Relaxed structures: V3Ir

In V3Ir, one Ir atom in 8 was replaced by Li or Ge. All runs used one cell of 32 atoms, in which the atoms and the lattice relaxed.

Li substituting for Ir in V3Ir (Pm-3n), 1 in 8, relaxed in r2SCAN:
{"group": "Im-3", "cell": {"a": 9.506}, "sites": [["Ir", "6b", 0, 0, 0.5], ["Ir", "8c", 0.25, 0.25, 0.25], ["Li", "2a", 0, 0, 0], ["V", "24g", 0, 0.1256, 0.2512], ["V", "24g", 0, 0.3756, 0.2504]]}

Li substituting for Ir in V3Ir (Pm-3n), 1 in 8, relaxed in PBEsol:
{"group": "Im-3", "cell": {"a": 9.45}, "sites": [["Ir", "6b", 0, 0, 0.5], ["Ir", "8c", 0.25, 0.25, 0.25], ["Li", "2a", 0, 0, 0], ["V", "24g", 0, 0.1255, 0.2509], ["V", "24g", 0, 0.3754, 0.2505]]}

Li substituting for Ir in V3Ir (Pm-3n), 1 in 8, relaxed in r2SCAN+SOC:
{"group": "Im-3", "cell": {"a": 9.504}, "sites": [["Ir", "6b", 0, 0, 0.5], ["Ir", "8c", 0.25, 0.25, 0.25], ["Li", "2a", 0, 0, 0], ["V", "24g", 0, 0.1256, 0.2513], ["V", "24g", 0, 0.3755, 0.2504]]}

Li substituting for Ir in V3Ir (Pm-3n), 1 in 8, relaxed in HSE06:
{"group": "Im-3", "cell": {"a": 9.457}, "sites": [["Ir", "6b", 0, 0, 0.5], ["Ir", "8c", 0.25, 0.25, 0.25], ["Li", "2a", 0, 0, 0], ["V", "24g", 0, 0.1255, 0.2515], ["V", "24g", 0, 0.3757, 0.2504]]}

Ge substituting for Ir in V3Ir (Pm-3n), 1 in 8, relaxed in r2SCAN:
{"group": "Im-3", "cell": {"a": 9.505}, "sites": [["Ge", "2a", 0, 0, 0], ["Ir", "6b", 0, 0, 0.5], ["Ir", "8c", 0.25, 0.25, 0.25], ["V", "24g", 0, 0.1271, 0.2483], ["V", "24g", 0, 0.3767, 0.2505]]}

Ge substituting for Ir in V3Ir (Pm-3n), 1 in 8, relaxed in PBEsol:
{"group": "Im-3", "cell": {"a": 9.451}, "sites": [["Ge", "2a", 0, 0, 0], ["Ir", "6b", 0, 0, 0.5], ["Ir", "8c", 0.25, 0.25, 0.25], ["V", "24g", 0, 0.127, 0.2484], ["V", "24g", 0, 0.3764, 0.2506]]}

Ge substituting for Ir in V3Ir (Pm-3n), 1 in 8, relaxed in r2SCAN+SOC:
{"group": "Im-3", "cell": {"a": 9.505}, "sites": [["Ge", "2a", 0, 0, 0], ["Ir", "6b", 0, 0, 0.5], ["Ir", "8c", 0.25, 0.25, 0.25], ["V", "24g", 0, 0.127, 0.2487], ["V", "24g", 0, 0.3766, 0.2506]]}

Ge substituting for Ir in V3Ir (Pm-3n), 1 in 8, relaxed in HSE06:
{"group": "Im-3", "cell": {"a": 9.458}, "sites": [["Ge", "2a", 0, 0, 0], ["Ir", "6b", 0, 0, 0.5], ["Ir", "8c", 0.25, 0.25, 0.25], ["V", "24g", 0, 0.1272, 0.2483], ["V", "24g", 0, 0.3774, 0.2507]]}
